Relaxed structures: TaNb3Se8

Biaxial strain was applied to TaNb3Se8 in the (100) plane. Positive strain is tensile. Indices refer to the conventional cell of the ordered crystal (P2/m). The atoms and the rest of the lattice relaxed, so that the only stress is the imposed one.

TaNb3Se8 (P2/m), +0.5% biaxial strain in the (100) plane, relaxed in r2SCAN (our DFT code):
{"group": "P2/m", "cell": {"a": 5.857, "b": 3.508, "c": 13.193, "beta": 90.09}, "sites": [["Nb", "1e", 0.5, 0.5, 0], ["Nb", "2m", 0.0025, 0, 0.2485], ["Se", "2m", 0.2388, 0, 0.082], ["Se", "2m", 0.2404, 0, 0.5797], ["Se", "2n", 0.2608, 0.5, 0.8312], ["Se", "2n", 0.2627, 0.5, 0.3325], ["Ta", "1h", 0.5, 0.5, 0.5]]}

TaNb3Se8 (P2/m), +0.5% biaxial strain in the (100) plane, relaxed in PBEsol (VASP):
{"group": "P2/m", "cell": {"a": 5.724, "b": 3.421, "c": 13.122, "beta": 90.03}, "sites": [["Nb", "1e", 0.5, 0.5, 0], ["Nb", "2m", 0.0009, 0, 0.2491], ["Se", "2m", 0.2217, 0, 0.0786], ["Se", "2m", 0.2232, 0, 0.5774], ["Se", "2n", 0.278, 0.5, 0.8283], ["Se", "2n", 0.279, 0.5, 0.3287], ["Ta", "1h", 0.5, 0.5, 0.5]]}

TaNb3Se8 (P2/m), +1% biaxial strain in the (100) plane, relaxed in r2SCAN (our DFT code):
{"group": "P2/m", "cell": {"a": 5.831, "b": 3.526, "c": 13.259, "beta": 90.09}, "sites": [["Nb", "1e", 0.5, 0.5, 0], ["Nb", "2m", 0.0025, 0, 0.2486], ["Se", "2m", 0.2396, 0, 0.0823], ["Se", "2m", 0.241, 0, 0.5799], ["Se", "2n", 0.26, 0.5, 0.8315], ["Se", "2n", 0.262, 0.5, 0.3328], ["Ta", "1h", 0.5, 0.5, 0.5]]}

TaNb3Se8 (P2/m), +1% biaxial strain in the (100) plane, relaxed in PBEsol (VASP):
{"group": "P2/m", "cell": {"a": 5.699, "b": 3.438, "c": 13.188, "beta": 90.03}, "sites": [["Nb", "1e", 0.5, 0.5, 0], ["Nb", "2m", 0.001, 0, 0.2491], ["Se", "2m", 0.2228, 0, 0.0791], ["Se", "2m", 0.2241, 0, 0.5778], ["Se", "2n", 0.2769, 0.5, 0.8287], ["Se", "2n", 0.2779, 0.5, 0.3292], ["Ta", "1h", 0.5, 0.5, 0.5]]}

TaNb3Se8 (P2/m), +1.5% biaxial strain in the (100) plane, relaxed in r2SCAN (our DFT code):
{"group": "P2/m", "cell": {"a": 5.804, "b": 3.543, "c": 13.324, "beta": 90.1}, "sites": [["Nb", "1e", 0.5, 0.5, 0], ["Nb", "2m", 0.0027, 0, 0.2486], ["Se", "2m", 0.2404, 0, 0.0826], ["Se", "2m", 0.2416, 0, 0.58], ["Se", "2n", 0.2592, 0.5, 0.8317], ["Se", "2n", 0.2614, 0.5, 0.3331], ["Ta", "1h", 0.5, 0.5, 0.5]]}

TaNb3Se8 (P2/m), +1.5% biaxial strain in the (100) plane, relaxed in PBEsol (VASP):
{"group": "P2/m", "cell": {"a": 5.675, "b": 3.455, "c": 13.253, "beta": 90.04}, "sites": [["Nb", "1e", 0.5, 0.5, 0], ["Nb", "2m", 0.0011, 0, 0.2491], ["Se", "2m", 0.224, 0, 0.0796], ["Se", "2m", 0.2251, 0, 0.5781], ["Se", "2n", 0.2757, 0.5, 0.8292], ["Se", "2n", 0.2769, 0.5, 0.3297], ["Ta", "1h", 0.5, 0.5, 0.5]]}

TaNb3Se8 (P2/m), +1.5% biaxial strain in the (100) plane, other dimensions held, relaxed in r2SCAN (our DFT code):
{"group": "P2/m", "cell": {"a": 5.886, "b": 3.543, "c": 13.324, "beta": 90.09}, "sites": [["Nb", "1e", 0.5, 0.5, 0], ["Nb", "2m", 0.0035, 0, 0.2482], ["Se", "2m", 0.2456, 0, 0.084], ["Se", "2m", 0.2467, 0, 0.5812], ["Se", "2n", 0.2538, 0.5, 0.833], ["Se", "2n", 0.2565, 0.5, 0.3344], ["Ta", "1h", 0.5, 0.5, 0.5]]}

TaNb3Se8 (P2/m), +1.5% biaxial strain in the (100) plane, other dimensions held, relaxed in PBEsol (VASP):
{"group": "P2/m", "cell": {"a": 5.749, "b": 3.455, "c": 13.253, "beta": 90.02}, "sites": [["Nb", "1e", 0.5, 0.5, 0], ["Nb", "2m", 0.0015, 0, 0.249], ["Se", "2m", 0.2286, 0, 0.0807], ["Se", "2m", 0.2293, 0, 0.579], ["Se", "2n", 0.2711, 0.5, 0.8302], ["Se", "2n", 0.2728, 0.5, 0.3307], ["Ta", "1h", 0.5, 0.5, 0.5]]}
